Crystal record: HfPb2 (P4/nmm)

This crystal was modelled from HfSb2 (P4/nmm) by replacing Sb by Pb.

How was it computed?
The geometry is from r2SCAN (our DFT code, 500 eV cutoff) under symmetry constraints. Values from the hybrid HSE06 (our DFT code), PBEsol (our DFT code) and the machine-learned potential SevenNet-l3i5 follow a separate relaxation.

Computing times, on virtual CPUs of a shared AMD EPYC server
Method | k-points | One run
r2SCAN (our DFT code) | 10×10×5 | 70 s on 1 CPU
r2SCAN (VASP) | 10×10×5 | not given
PBEsol (our DFT code) | 10×10×5 | 40 s on 1 CPU
revTPSS (VASP) | 10×10×5 | not given
OFR2 (VASP) | 10×10×5 | not given
HSE06 (our DFT code) | 8×8×4 | 47 s on 6 CPUs
SevenNet-l3i5 | n/a | under 1 s on 1 CPU
One run is the wall time to compute the 6-atom cell from scratch, at fixed geometry with those k-points, plus any analysis of its bands, orbitals and charges, which differs between methods.

A machine-learned potential finds that this structure, once disturbed, distorts and gains at least 99 meV per atom. HSE06 tends to make a metal's bands too wide and its moments too large, so a GGA is often nearer to measurement. The density of states is a broadened average over interpolated bands, and can be 20% or more from the value at the Fermi level itself.

Where are the atoms?
The crystal is tetragonal (P4/nmm). Its primitive cell in fractional coordinates:
a, b, c = 4.268, 4.268, 8.579 Å; α, β, γ = 90°, 90°, 90°
Pb 0 0 0
Pb 0.5 0.5 0
Pb 0.5 0 0.6431
Pb 0 0.5 0.3569
Hf 0.5 0 0.2825
Hf 0 0.5 0.7175

What does the calculation predict?
Method | Formation energy (eV/atom) | Volume per atom (Å³) | Density of states at E_F (states/eV per atom) | Highest phonon at Γ (cm⁻¹)
r2SCAN | 0.173 | 26.05 | 0.65 | 131
HSE06 | 0.190 | 26.00 | 0.56 | 129
PBEsol | 0.191 | 25.40 | 0.71 | 135
SevenNet-l3i5 | 0.217 | 27.26 | n/a | 112

It has no band gap in r2SCAN, and the states at the Fermi level are mainly Hf d and Pb p. It has none in HSE06 either.

What is known of its stability?
At 0 K, r2SCAN finds no imaginary vibration at the zone centre, though PBEsol finds it unstable against strain. In r2SCAN it is unstable against its elements.